Relaxed structures: MgCdZn5O7

One point defect at a time was put into MgCdZn5O7: Cd-on-Zn antisite (site 1 of 5); Cu interstitial. The perfect cell has 42 atoms. Its lattice was held, and the atoms relaxed.

MgCdZn5O7 (R3m), relaxed in r2SCAN:
{"group": "R3m", "cell": {"a": 3.256, "c": 56.567}, "sites": [["Cd", "3a", 0, 0, 0.144], ["Mg", "3a", 0, 0, 0.4246], ["O", "3a", 0, 0, 0.034], ["O", "3a", 0, 0, 0.1829], ["O", "3a", 0, 0, 0.3213], ["O", "3a", 0, 0, 0.4591], ["O", "3a", 0, 0, 0.6085], ["O", "3a", 0, 0, 0.747], ["O", "3a", 0, 0, 0.8957], ["Zn", "3a", 0, 0, 0.2865], ["Zn", "3a", 0, 0, 0.5738], ["Zn", "3a", 0, 0, 0.7123], ["Zn", "3a", 0, 0, 0.861], ["Zn", "3a", 0, 0, 0.9993]]}

MgCdZn5O7 (R3m), relaxed in PBEsol:
{"group": "R3m", "cell": {"a": 3.254, "c": 56.48}, "sites": [["Cd", "3a", 0, 0, 0.1442], ["Mg", "3a", 0, 0, 0.4246], ["O", "3a", 0, 0, 0.034], ["O", "3a", 0, 0, 0.1829], ["O", "3a", 0, 0, 0.3212], ["O", "3a", 0, 0, 0.4592], ["O", "3a", 0, 0, 0.6085], ["O", "3a", 0, 0, 0.7469], ["O", "3a", 0, 0, 0.8957], ["Zn", "3a", 0, 0, 0.2865], ["Zn", "3a", 0, 0, 0.5737], ["Zn", "3a", 0, 0, 0.7123], ["Zn", "3a", 0, 0, 0.8609], ["Zn", "3a", 0, 0, 0.9993]]}

MgCdZn5O7 (R3m), relaxed in r2SCAN+D3(BJ)-ATM:
{"group": "R3m", "cell": {"a": 3.247, "c": 56.452}, "sites": [["Cd", "3a", 0, 0, 0.8559], ["Mg", "3a", 0, 0, 0.5754], ["O", "3a", 0, 0, 0.1043], ["O", "3a", 0, 0, 0.253], ["O", "3a", 0, 0, 0.3915], ["O", "3a", 0, 0, 0.541], ["O", "3a", 0, 0, 0.6787], ["O", "3a", 0, 0, 0.8171], ["O", "3a", 0, 0, 0.966], ["Zn", "3a", 0, 0, 0.0007], ["Zn", "3a", 0, 0, 0.139], ["Zn", "3a", 0, 0, 0.2877], ["Zn", "3a", 0, 0, 0.4262], ["Zn", "3a", 0, 0, 0.7134]]}

A neutral Cd-on-Zn antisite (site 1 of 5) in MgCdZn5O7 (R3m), 42-atom cell, relaxed in r2SCAN:
42
Lattice="-4.8836 2.8196 0 4.8836 2.8196 0 -1.6279 -0.9399 -18.8557" pbc="T T T"
O -3.256 1.88 -16.911
O 0 1.88 -16.911
O 3.256 1.88 -16.747
Zn 0.021 0.012 -16.216
Zn -1.628 2.795 -16.216
Zn 1.607 2.832 -16.216
O 0.01 0.006 -14.264
O -1.628 2.807 -14.263
O 1.617 2.826 -14.263
Mg -1.628 0.932 -13.656
Mg 1.634 0.943 -13.656
Mg -0.007 3.763 -13.656
O -1.627 0.934 -11.718
O 1.632 0.942 -11.718
O -0.005 3.763 -11.718
Cd -3.255 1.879 -10.7
Cd 0 1.88 -10.7
Cd 3.255 1.879 -10.685
O -3.254 1.879 -8.51
O 0 1.882 -8.51
O 3.254 1.879 -8.501
Zn 0.002 0.001 -7.886
Zn -1.628 2.818 -7.874
Zn 1.626 2.821 -7.874
O 0.001 0 -5.933
O -1.628 2.819 -5.917
O 1.628 2.82 -5.917
Zn -1.622 0.936 -5.293
Zn 1.623 0.937 -5.293
Zn 0 3.766 -5.293
O -1.607 0.928 -3.338
O 1.608 0.928 -3.338
O 0 3.783 -3.338
Zn -3.233 1.867 -2.708
Zn 0 1.906 -2.708
Zn 3.233 1.867 -2.708
O -3.113 1.798 -0.764
O 3.114 1.798 -0.764
O 0 2.044 -0.764
Cd 0 0 -0.054
Zn -1.628 2.82 -0.022
Zn 1.628 2.82 -0.022

A neutral Cd-on-Zn antisite (site 1 of 5) in MgCdZn5O7 (R3m), 42-atom cell, relaxed in PBEsol:
42
Lattice="-4.8804 2.8177 0 4.8804 2.8177 0 -1.6268 -0.9392 -18.8268" pbc="T T T"
O -3.254 1.878 -16.886
O 0 1.878 -16.886
O 3.253 1.878 -16.724
Zn 0.021 0.012 -16.193
Zn -1.627 2.793 -16.193
Zn 1.605 2.83 -16.193
O 0.01 0.006 -14.244
O -1.627 2.805 -14.244
O 1.616 2.823 -14.244
Mg -1.627 0.931 -13.635
Mg 1.633 0.943 -13.635
Mg -0.007 3.76 -13.635
O -1.627 0.934 -11.69
O 1.63 0.941 -11.69
O -0.005 3.76 -11.69
Cd -3.253 1.878 -10.677
Cd 0 1.879 -10.677
Cd 3.252 1.878 -10.663
O -3.251 1.878 -8.497
O 0 1.881 -8.497
O 3.252 1.878 -8.488
Zn 0.002 0.001 -7.878
Zn -1.626 2.816 -7.866
Zn 1.625 2.819 -7.866
O 0.001 0.001 -5.924
O -1.626 2.817 -5.909
O 1.627 2.818 -5.909
Zn -1.621 0.936 -5.287
Zn 1.623 0.937 -5.287
Zn 0 3.763 -5.287
O -1.607 0.928 -3.333
O 1.608 0.928 -3.333
O 0 3.78 -3.333
Zn -3.232 1.867 -2.706
Zn 0 1.903 -2.706
Zn 3.233 1.867 -2.706
O -3.114 1.798 -0.762
O 3.115 1.798 -0.762
O 0 2.039 -0.762
Cd 0 0 -0.054
Zn -1.627 2.818 -0.023
Zn 1.627 2.818 -0.023

A neutral Cd-on-Zn antisite (site 1 of 5) in MgCdZn5O7 (R3m), 42-atom cell, relaxed in r2SCAN+D3(BJ)-ATM:
42
Lattice="-4.871 2.8123 0 4.871 2.8123 0 -1.6237 -0.9374 -18.8173" pbc="T T T"
O -3.247 1.875 -16.876
O 0 1.875 -16.876
O 3.247 1.875 -16.712
Zn 0.021 0.012 -16.183
Zn -1.624 2.788 -16.182
Zn 1.602 2.824 -16.182
O 0.011 0.006 -14.234
O -1.624 2.8 -14.234
O 1.613 2.818 -14.234
Mg -1.624 0.93 -13.629
Mg 1.63 0.941 -13.629
Mg -0.007 3.754 -13.629
O -1.623 0.931 -11.696
O 1.628 0.94 -11.696
O -0.005 3.753 -11.696
Cd -3.247 1.874 -10.677
Cd 0 1.876 -10.677
Cd 3.247 1.874 -10.661
O -3.245 1.874 -8.493
O 0 1.877 -8.493
O 3.245 1.874 -8.483
Zn 0.002 0.001 -7.871
Zn -1.624 2.81 -7.858
Zn 1.622 2.813 -7.858
O 0.001 0 -5.922
O -1.624 2.812 -5.905
O 1.623 2.813 -5.905
Zn -1.618 0.934 -5.282
Zn 1.619 0.935 -5.282
Zn 0 3.756 -5.282
O -1.603 0.925 -3.332
O 1.603 0.926 -3.332
O 0 3.774 -3.332
Zn -3.225 1.862 -2.703
Zn 0 1.901 -2.703
Zn 3.225 1.862 -2.703
O -3.105 1.792 -0.763
O 3.105 1.792 -0.762
O 0 2.04 -0.763
Cd 0 0 -0.054
Zn -1.624 2.812 -0.02
Zn 1.624 2.812 -0.02

A neutral Cu interstitial in MgCdZn5O7 (R3m), 42-atom cell, relaxed in r2SCAN:
43
Lattice="-4.8836 2.8196 0 4.8836 2.8196 0 -1.6279 -0.9399 -18.8557" pbc="T T T"
O -3.261 1.84 -16.972
O -0.048 1.864 -16.993
O -1.634 4.658 -16.97
Zn -4.882 2.808 -16.415
Zn 1.601 2.76 -16.414
Zn -1.661 2.794 -16.334
O 0.002 0.013 -14.459
O 1.58 2.747 -14.459
O -1.66 2.795 -14.334
Mg -1.679 0.823 -13.917
Mg 0.038 3.797 -13.918
Mg 1.561 0.935 -13.702
O -1.896 0.85 -11.965
Cu -1.216 2.538 -12.029
O -0.095 3.972 -11.966
O -3.181 3.672 -11.722
Cd -3.394 1.732 -10.597
Cd 3.276 2.007 -10.597
Cd 0.264 1.681 -10.358
O -3.251 1.829 -8.414
O -1.619 4.655 -8.413
O 0.025 1.821 -8.246
Zn -1.637 2.781 -7.786
Zn -4.876 2.729 -7.723
Zn 1.671 2.792 -7.724
O -4.881 2.76 -5.772
O -1.634 2.779 -5.812
O 1.642 2.782 -5.773
Zn -1.615 0.908 -5.193
Zn -3.253 3.715 -5.198
Zn -0.005 3.698 -5.19
O -1.631 0.901 -3.229
O -3.258 3.72 -3.232
O -0.007 3.715 -3.225
Zn -3.261 1.84 -2.648
Zn -0.003 1.835 -2.64
Zn -1.633 4.66 -2.64
O -3.263 1.849 -0.68
O -0.014 1.835 -0.675
O -1.642 4.664 -0.669
Zn -1.634 2.783 -0.087
Zn 1.607 2.789 -0.103
Zn -0.008 5.596 -0.085

A neutral Cu interstitial in MgCdZn5O7 (R3m), 42-atom cell, relaxed in PBEsol:
43
Lattice="-4.8804 2.8177 0 4.8804 2.8177 0 -1.6268 -0.9392 -18.8268" pbc="T T T"
O -0.043 1.861 -16.962
O -3.254 1.836 -16.941
O -1.627 4.653 -16.94
Zn -4.874 2.804 -16.389
Zn 1.605 2.754 -16.389
Zn -1.656 2.791 -16.312
O 0.009 0.011 -14.433
O 1.585 2.74 -14.433
O -1.657 2.792 -14.309
Mg -1.671 0.824 -13.902
Mg 0.04 3.788 -13.903
Mg 1.566 0.931 -13.678
Cu -1.218 2.539 -12.002
O -1.892 0.849 -11.935
O -0.093 3.968 -11.936
O -3.167 3.663 -11.688
Cd -3.39 1.721 -10.572
Cd 3.283 2.009 -10.571
Cd 0.278 1.671 -10.344
O -3.259 1.832 -8.409
O -1.627 4.658 -8.409
O 0.013 1.826 -8.252
Zn -1.645 2.784 -7.781
Zn -4.882 2.733 -7.715
Zn 1.66 2.795 -7.716
O -4.883 2.763 -5.771
O -1.638 2.78 -5.814
O 1.634 2.782 -5.772
Zn -1.62 0.911 -5.186
Zn -3.255 3.715 -5.19
Zn -0.011 3.699 -5.183
O -1.633 0.901 -3.227
O -3.258 3.718 -3.23
O -0.01 3.714 -3.223
Zn -3.261 1.84 -2.642
Zn -0.005 1.835 -2.635
Zn -1.634 4.659 -2.634
O -3.26 1.847 -0.677
O -0.012 1.834 -0.672
O -1.639 4.66 -0.666
Zn -1.632 2.78 -0.087
Zn 1.608 2.786 -0.102
Zn -0.007 5.592 -0.085

A neutral Cu interstitial in MgCdZn5O7 (R3m), 42-atom cell, relaxed in r2SCAN+D3(BJ)-ATM:
43
Lattice="-4.871 2.8123 0 4.871 2.8123 0 -1.6237 -0.9374 -18.8173" pbc="T T T"
O -0.049 1.86 -16.958
O -3.252 1.835 -16.936
O -1.629 4.645 -16.935
Zn -4.87 2.802 -16.382
Zn 1.596 2.752 -16.382
Zn -1.657 2.787 -16.298
O 0.001 0.014 -14.43
O 1.574 2.739 -14.43
O -1.658 2.788 -14.302
Mg -1.676 0.82 -13.89
Mg 0.037 3.789 -13.891
Mg 1.554 0.934 -13.671
Cu -1.22 2.535 -12.012
O -1.895 0.845 -11.943
O -0.094 3.966 -11.944
O -3.177 3.665 -11.698
Cd -3.387 1.728 -10.573
Cd 3.267 2.002 -10.573
Cd 0.255 1.682 -10.34
O -3.24 1.823 -8.396
O -1.613 4.642 -8.396
O 0.027 1.815 -8.229
Zn -1.63 2.772 -7.771
Zn -4.861 2.721 -7.708
Zn 1.67 2.784 -7.708
O -4.866 2.752 -5.76
O -1.628 2.772 -5.801
O 1.639 2.774 -5.761
Zn -1.608 0.905 -5.183
Zn -3.243 3.705 -5.187
Zn -0.003 3.687 -5.179
O -1.626 0.898 -3.222
O -3.248 3.709 -3.225
O -0.006 3.704 -3.218
Zn -3.251 1.835 -2.643
Zn -0.001 1.829 -2.634
Zn -1.627 4.648 -2.634
O -3.254 1.844 -0.678
O -0.013 1.83 -0.673
O -1.637 4.652 -0.667
Zn -1.629 2.775 -0.086
Zn 1.603 2.782 -0.102
Zn -0.008 5.58 -0.084
